Relaxed structures: TaWS3Se

In TaWS3Se, every W atom was replaced by Nb or Mo. Each began in the structure of TaWS3Se, and the atoms and the lattice relaxed within its symmetry.

TaNbS3Se (P3m1), relaxed in r2SCAN+D3(BJ) (VASP):
{"group": "P3m1", "cell": {"a": 3.355, "c": 12.407}, "sites": [["Nb", "1c", "2/3", "1/3", 0.7401], ["S", "1a", 0, 0, 0.6185], ["S", "1c", "2/3", "1/3", 0.1298], ["S", "1c", "2/3", "1/3", 0.3782], ["Se", "1a", 0, 0, 0.8792], ["Ta", "1a", 0, 0, 0.2541]]}

TaNbS3Se (P3m1), relaxed in rev-vdW-DF2 (Quantum ESPRESSO):
{"group": "P3m1", "cell": {"a": 3.352, "c": 12.43}, "sites": [["Nb", "1c", "2/3", "1/3", 0.7396], ["S", "1a", 0, 0, 0.6171], ["S", "1c", "2/3", "1/3", 0.1291], ["S", "1c", "2/3", "1/3", 0.3795], ["Se", "1a", 0, 0, 0.8803], ["Ta", "1a", 0, 0, 0.2544]]}
